LuTaS4 (P-4m2)

LuTaS4 was derived from YTaO4 (P-4m2; itself made from HfO2 by substitution) by replacing Y by Lu, then replacing O by S.

VASP relaxed the cell in PBEsol, with PBE PAW potentials (S, Lu_3, Ta_pv), a 520 eV cutoff, Gaussian smearing of 0.1 eV. That geometry also served for the hybrid PBE0 (Quantum ESPRESSO). A copy was also relaxed with the machine-learned potential SevenNet-0 and revPBE (GPAW).

Computing times, on virtual CPUs of a shared server
Method | k-points | One run
PBEsol (VASP) | 9×9×6 | not given
revPBE (GPAW) | 9×9×6 | 3.2 min on 4 CPUs
rSCAN (GPAW) | 9×9×6 | 7 min on 8 CPUs
PBE0 (Quantum ESPRESSO) | 5×5×4 | not given
SevenNet-0 | n/a | under 1 s on 1 CPU
One run is the wall time to compute the 6-atom cell from scratch, at fixed geometry with those k-points, plus any analysis of its bands, orbitals and charges, which differs between methods.

A machine-learned potential finds that this structure, once disturbed, distorts and gains at least 189 meV per atom. The PBE0 k-mesh misses a band edge, which was reached by a step of 0.27 eV along the PBEsol bands. The formation energy's elemental references include the S8 molecule.

The crystal is tetragonal (P-4m2). Its primitive cell in fractional coordinates:
a, b, c = 4.305, 4.305, 6.417 Å; α, β, γ = 90°, 90°, 90°
S 0 0.5 0.6795
S 0.5 0 0.7765
S 0.5 0 0.3205
S 0 0.5 0.2235
Lu 0 0 0
Ta 0.5 0.5 0.5

Lu has 8 S at 2.59 to 2.98 Å; Ta has 8 S at 2.44 to 2.79 Å.

At 0 K, PBEsol finds it unstable, with imaginary vibration at the zone centre (down to 74i cm⁻¹).

Property | Method and value
Band gap (eV) | PBEsol gives 0.00, PBE0 gives 1.09, revPBE gives 0.00
Formation energy (eV/atom) | PBEsol gives −1.153, SevenNet-0 gives −1.186, revPBE gives −0.994
Volume per atom (Å³) | PBEsol gives 19.82, SevenNet-0 gives 19.99, revPBE gives 21.20
Bulk modulus (GPa) | SevenNet-0 gives 111
Highest TO phonon at Γ (cm⁻¹) | PBEsol gives 372, SevenNet-0 gives 374

It has no band gap in PBEsol.